Tetragonal TaRu3AgAl from first principles

This crystal was built from TaRu3CuAl (P4mm; itself made from RuAl by substitution) by replacing Cu by Ag.

PBEsol: plane-wave DFT (our DFT code), gave the structure
SevenNet-0: machine-learned potential, relaxed for itself

Computing times, on virtual CPUs of a shared Intel Xeon (Granite Rapids) server
Method | k-points | One run
PBEsol (our DFT code) | 12×12×4 | 93 s on 1 CPU
r2SCAN (VASP) | 12×12×4 | not given
SevenNet-0 | n/a | under 1 s on 1 CPU
One run is the wall time to compute the 6-atom cell from scratch, at fixed geometry with those k-points, plus any analysis of its bands, orbitals and charges, which differs between methods.

The plasma energy is the unscreened one, from the bands' slopes on the Fermi surface, which was sampled on a fine grid of its own, and not on the k-mesh. It is not the plasmon's energy, which is shifted by transitions between bands. Among metals that have been measured, Drude fits to optical data mostly come within 10% of such values for simple and noble metals. They are up to about 40% lower for transition metals and their compounds, and lower still for strongly correlated ones. The mean over directions is a root mean square, and can be far from the value in any one direction: here the values in the basal plane and along c differ by a factor of up to 1.9. Spin-orbit coupling can matter with Ta: in tests on metals with 5d elements, it lowered the plasma energy by 5% typically and 17% at most. The product ρλ of resistivity and mean free path follows from the Fermi surface alone, which was sampled on a fine grid of its own, and not on the k-mesh. It assumes one mean free path λ for all electrons, and gives neither ρ nor λ by itself. The smaller it is, the less resistivity a thin film's or wire's surfaces add. As a guide to real films it is rough: among metals that have been measured, fits to resistivity against thickness match it for some, and are larger for most, at times tenfold. The mean over directions is a harmonic one, and can be far from the value in any one direction: here the values in the basal plane and along c differ by a factor of up to 2.5. Spin-orbit coupling can matter with Ta: in tests on W and Pt, it raised ρλ by 10 to 25%.

Method | Formation energy (eV/atom) | Volume per atom (Å³) | Drude plasma energy (mean over directions), in eV | Resistivity times mean free path, ρλ (mean over directions), in 10⁻¹⁶ Ω m²
PBEsol | −0.154 | 14.74 | 4.83 | 9.55
SevenNet-0 | −0.291 | 15.41 | n/a | n/a

It has no band gap in PBEsol, and the states at the Fermi level are mainly Ru d.

At 0 K, SevenNet-0 finds it unstable, with imaginary vibration in a supercell of 24 atoms (down to 36i cm⁻¹).

data_TaRu3AgAl
_symmetry_space_group_name_H-M 'P4mm'
_symmetry_Int_Tables_number 99
_cell_length_a 3.081
_cell_length_b 3.081
_cell_length_c 9.317
_cell_angle_alpha 90
_cell_angle_beta 90
_cell_angle_gamma 90
loop_
_atom_site_label
_atom_site_fract_x
_atom_site_fract_y
_atom_site_fract_z
Al1 0 0 0.0015
Ag1 0 0 0.325
Ru1 0.5 0.5 0.1436
Ru2 0.5 0.5 0.5185
Ru3 0.5 0.5 0.8397
Ta1 0 0 0.6717